Relaxed structures: VW5Mo6

One point defect at a time was put into VW5Mo6: Mo vacancy (next to 1 V and 7 W); V-on-Mo antisite (next to 1 V and 7 W). The perfect cell has 24 atoms. Its lattice was held, and the atoms relaxed.

VW5Mo6 (Immm), relaxed in PBEsol:
{"group": "Immm", "cell": {"a": 4.422, "b": 6.251, "c": 13.273}, "sites": [["Mo", "4h", 0, 0.2527, 0.5], ["Mo", "8l", 0, 0.2486, 0.1658], ["V", "2a", 0, 0, 0], ["W", "2d", 0, 0.5, 0], ["W", "4i", 0, 0, 0.3338], ["W", "4j", 0, 0.5, 0.3338]]}

A neutral Mo vacancy (next to 1 V and 7 W) in VW5Mo6 (Immm), 24-atom cell, relaxed in r2SCAN:
23
Lattice="-4.4446 6.2891 0 2.2223 3.1445 -6.6787 -2.2223 -3.1445 -6.6787" pbc="T T T"
Mo 0.001 1.564 -11.141
W -2.25 3.13 -11.14
Mo -4.447 4.716 -11.139
W 0 0.003 -8.897
Mo -2.242 1.58 -8.914
W -4.44 3.13 -8.913
W 0 3.142 -8.894
Mo -2.222 4.71 -8.897
W -2.223 -0.001 -6.682
Mo -4.443 1.59 -6.672
Mo -0.001 1.588 -6.678
V -2.227 3.159 -6.662
Mo -4.428 4.701 -6.667
Mo -0.016 4.71 -6.669
W -2.218 6.271 -6.651
Mo -2.22 1.584 -4.459
W -4.418 3.158 -4.46
W -0.026 3.162 -4.459
W -4.416 6.271 -4.458
W -2.227 3.164 -2.251
Mo 0 1.564 -2.215
Mo -4.427 4.718 -2.226
V -0.001 0.001 -0.001

A neutral Mo vacancy (next to 1 V and 7 W) in VW5Mo6 (Immm), 24-atom cell, relaxed in PBEsol:
23
Lattice="-4.4219 6.2507 0 2.2109 3.1253 -6.6364 -2.2109 -3.1253 -6.6364" pbc="T T T"
Mo 0.001 1.553 -11.071
W -2.239 3.112 -11.07
Mo -4.423 4.693 -11.069
Mo -2.227 1.573 -8.851
W -4.419 3.111 -8.86
W 0 0.004 -8.838
W 0 3.122 -8.838
Mo -2.211 4.681 -8.84
W -2.211 -0.003 -6.64
Mo -4.421 1.581 -6.631
Mo 0 1.58 -6.631
V -2.215 3.138 -6.622
Mo -4.409 4.669 -6.628
Mo -0.013 4.68 -6.63
W -2.207 6.232 -6.606
Mo -2.209 1.571 -4.432
W -4.395 3.139 -4.431
W -0.027 3.145 -4.43
W -4.394 6.232 -4.431
Mo 0 1.554 -2.206
W -2.215 3.145 -2.237
Mo -4.407 4.69 -2.207
V -0.001 0.002 -0.003

A neutral V-on-Mo antisite (next to 1 V and 7 W) in VW5Mo6 (Immm), 24-atom cell, relaxed in r2SCAN:
24
Lattice="-4.4446 6.2891 0 2.2223 3.1445 -6.6787 -2.2223 -3.1445 -6.6787" pbc="T T T"
Mo 0 1.565 -11.142
W -2.233 3.138 -11.135
Mo -4.445 4.717 -11.142
W 0 0 -8.9
Mo -2.23 1.58 -8.902
W -4.445 3.139 -8.907
W 0 3.144 -8.897
Mo -2.222 4.71 -8.895
W -2.223 -0.001 -6.679
Mo -4.444 1.586 -6.679
Mo 0 1.587 -6.68
V -2.222 3.147 -6.672
Mo -4.435 4.699 -6.673
Mo -0.01 4.702 -6.673
W -2.222 6.281 -6.666
Mo -2.222 1.589 -4.464
W -4.434 3.153 -4.46
W -0.011 3.153 -4.46
V -2.222 4.713 -4.458
W -4.434 6.282 -4.456
Mo 0 1.565 -2.215
W -2.223 3.152 -2.235
Mo -4.437 4.723 -2.221
V 0 0 -0.001

A neutral V-on-Mo antisite (next to 1 V and 7 W) in VW5Mo6 (Immm), 24-atom cell, relaxed in PBEsol:
24
Lattice="-4.4219 6.2507 0 2.2109 3.1253 -6.6364 -2.2109 -3.1253 -6.6364" pbc="T T T"
Mo 0 1.554 -11.073
W -2.222 3.118 -11.066
Mo -4.422 4.691 -11.072
W -4.422 3.119 -8.853
W 0 0 -8.842
Mo -2.218 1.572 -8.843
W 0 3.125 -8.841
Mo -2.21 4.68 -8.838
W -2.211 -0.001 -6.637
Mo -4.422 1.578 -6.637
Mo 0 1.578 -6.636
V -2.211 3.129 -6.628
Mo -4.413 4.668 -6.632
Mo -0.01 4.672 -6.632
W -2.211 6.242 -6.623
Mo -2.211 1.579 -4.438
W -4.41 3.134 -4.431
W -0.012 3.134 -4.431
V -2.211 4.684 -4.431
W -4.411 6.243 -4.429
Mo 0 1.554 -2.201
W -2.211 3.133 -2.22
Mo -4.415 4.695 -2.205
V 0 0 -0.001
